Relaxed structures: Cr3Fe3Ge2

Shear strain was applied to Cr3Fe3Ge2 between [100] and [010]. The strain is the decrease of the right angle between them, in hundredths of a radian. Indices refer to the conventional cell of the ordered crystal (Amm2). On the hexagonal axes of the simpler crystal in which Cr and Fe aren't told apart, [010] is of the type <11-20> and [100] is of the type <0001>. Only the atoms relaxed in the strained cells.

Cr3Fe3Ge2 (Amm2), +1.5% shear strain between [100] and [010], spin-polarized, relaxed in PBEsol (VASP):
{"group": "C2", "cell": {"a": 5.021, "b": 8.946, "c": 4.136, "beta": 90.86}, "sites": [["Cr", "2a", 0, 0.8402, 0], ["Cr", "4c", 0.244, 0.9203, 0.4986], ["Fe", "2b", 0, 0.1588, 0.5], ["Fe", "4c", 0.2447, 0.0814, 0.9998], ["Ge", "2a", 0, 0.3307, 0], ["Ge", "2b", 0, 0.667, 0.5]]}

Cr3Fe3Ge2 (Amm2), +3% shear strain between [100] and [010], spin-polarized, relaxed in PBEsol (VASP):
{"group": "C2", "cell": {"a": 5.021, "b": 8.946, "c": 4.137, "beta": 91.72}, "sites": [["Cr", "2a", 0, 0.8398, 0], ["Cr", "4c", 0.2434, 0.9204, 0.4971], ["Fe", "2b", 0, 0.1593, 0.5], ["Fe", "4c", 0.2447, 0.0812, 0.9995], ["Ge", "2a", 0, 0.3307, 0], ["Ge", "2b", 0, 0.6669, 0.5]]}

Cr3Fe3Ge2 (Amm2), +4.5% shear strain between [100] and [010], spin-polarized, relaxed in PBEsol (VASP):
{"group": "C2", "cell": {"a": 5.022, "b": 8.946, "c": 4.137, "beta": 92.58}, "sites": [["Cr", "2a", 0, 0.8392, 0], ["Cr", "4c", 0.2422, 0.9205, 0.4955], ["Fe", "2b", 0, 0.1604, 0.5], ["Fe", "4c", 0.2446, 0.081, 0.999], ["Ge", "2a", 0, 0.3307, 0], ["Ge", "2b", 0, 0.6667, 0.5]]}
